Relaxed structures: Ti4Ru5Al

A uniaxial stress strained Ti4Ru5Al along [100]. Positive strain is tensile. The atoms and the rest of the lattice relaxed, so that the only stress is the imposed one.

Ti4Ru5Al (P4/mmm), -2.4% uniaxial strain along [100], relaxed in r2SCAN (VASP):
{"group": "Pmmm", "cell": {"a": 2.986, "b": 3.074, "c": 15.296}, "sites": [["Al", "1c", 0, 0, 0.5], ["Ru", "1f", 0.5, 0.5, 0], ["Ru", "2t", 0.5, 0.5, 0.2008], ["Ru", "2t", 0.5, 0.5, 0.4012], ["Ti", "2q", 0, 0, 0.1021], ["Ti", "2q", 0, 0, 0.3063]]}

Ti4Ru5Al (P4/mmm), -2.4% uniaxial strain along [100], relaxed in PBEsol (VASP):
{"group": "Pmmm", "cell": {"a": 2.964, "b": 3.053, "c": 15.192}, "sites": [["Al", "1c", 0, 0, 0.5], ["Ru", "1f", 0.5, 0.5, 0], ["Ru", "2t", 0.5, 0.5, 0.2007], ["Ru", "2t", 0.5, 0.5, 0.4006], ["Ti", "2q", 0, 0, 0.1019], ["Ti", "2q", 0, 0, 0.3055]]}

Ti4Ru5Al (P4/mmm), -1.2% uniaxial strain along [100], relaxed in r2SCAN (VASP):
{"group": "Pmmm", "cell": {"a": 3.023, "b": 3.066, "c": 15.254}, "sites": [["Al", "1c", 0, 0, 0.5], ["Ru", "1f", 0.5, 0.5, 0], ["Ru", "2t", 0.5, 0.5, 0.2008], ["Ru", "2t", 0.5, 0.5, 0.4012], ["Ti", "2q", 0, 0, 0.1022], ["Ti", "2q", 0, 0, 0.3063]]}

Ti4Ru5Al (P4/mmm), -1.2% uniaxial strain along [100], relaxed in PBEsol (VASP):
{"group": "Pmmm", "cell": {"a": 3.0, "b": 3.044, "c": 15.149}, "sites": [["Al", "1c", 0, 0, 0.5], ["Ru", "1f", 0.5, 0.5, 0], ["Ru", "2t", 0.5, 0.5, 0.2007], ["Ru", "2t", 0.5, 0.5, 0.4006], ["Ti", "2q", 0, 0, 0.1019], ["Ti", "2q", 0, 0, 0.3056]]}

Ti4Ru5Al (P4/mmm), +1.2% uniaxial strain along [100], relaxed in r2SCAN (VASP):
{"group": "Pmmm", "cell": {"a": 3.052, "b": 3.096, "c": 15.169}, "sites": [["Al", "1c", 0, 0, 0.5], ["Ru", "1f", 0.5, 0.5, 0], ["Ru", "2t", 0.5, 0.5, 0.2007], ["Ru", "2t", 0.5, 0.5, 0.4013], ["Ti", "2q", 0, 0, 0.1022], ["Ti", "2q", 0, 0, 0.3064]]}

Ti4Ru5Al (P4/mmm), +1.2% uniaxial strain along [100], relaxed in PBEsol (VASP):
{"group": "Pmmm", "cell": {"a": 3.029, "b": 3.073, "c": 15.067}, "sites": [["Al", "1c", 0, 0, 0.5], ["Ru", "1f", 0.5, 0.5, 0], ["Ru", "2t", 0.5, 0.5, 0.2006], ["Ru", "2t", 0.5, 0.5, 0.4008], ["Ti", "2q", 0, 0, 0.102], ["Ti", "2q", 0, 0, 0.3058]]}

Ti4Ru5Al (P4/mmm), +2.4% uniaxial strain along [100], relaxed in r2SCAN (VASP):
{"group": "Pmmm", "cell": {"a": 3.045, "b": 3.133, "c": 15.13}, "sites": [["Al", "1c", 0, 0, 0.5], ["Ru", "1f", 0.5, 0.5, 0], ["Ru", "2t", 0.5, 0.5, 0.2008], ["Ru", "2t", 0.5, 0.5, 0.4014], ["Ti", "2q", 0, 0, 0.1022], ["Ti", "2q", 0, 0, 0.3065]]}

Ti4Ru5Al (P4/mmm), +2.4% uniaxial strain along [100], relaxed in PBEsol (VASP):
{"group": "Pmmm", "cell": {"a": 3.021, "b": 3.109, "c": 15.026}, "sites": [["Al", "1c", 0, 0, 0.5], ["Ru", "1f", 0.5, 0.5, 0], ["Ru", "2t", 0.5, 0.5, 0.2006], ["Ru", "2t", 0.5, 0.5, 0.4008], ["Ti", "2q", 0, 0, 0.102], ["Ti", "2q", 0, 0, 0.3058]]}

Ti4Ru5Al (P4/mmm), +2.4% uniaxial strain along [100], other dimensions held, relaxed in r2SCAN (VASP):
{"group": "Pmmm", "cell": {"a": 3.059, "b": 3.133, "c": 15.212}, "sites": [["Al", "1c", 0, 0, 0.5], ["Ru", "1f", 0.5, 0.5, 0], ["Ru", "2t", 0.5, 0.5, 0.2007], ["Ru", "2t", 0.5, 0.5, 0.4012], ["Ti", "2q", 0, 0, 0.1022], ["Ti", "2q", 0, 0, 0.3065]]}

Ti4Ru5Al (P4/mmm), +2.4% uniaxial strain along [100], other dimensions held, relaxed in PBEsol (VASP):
{"group": "Pmmm", "cell": {"a": 3.036, "b": 3.109, "c": 15.108}, "sites": [["Al", "1c", 0, 0, 0.5], ["Ru", "1f", 0.5, 0.5, 0], ["Ru", "2t", 0.5, 0.5, 0.2005], ["Ru", "2t", 0.5, 0.5, 0.4006], ["Ti", "2q", 0, 0, 0.102], ["Ti", "2q", 0, 0, 0.3058]]}
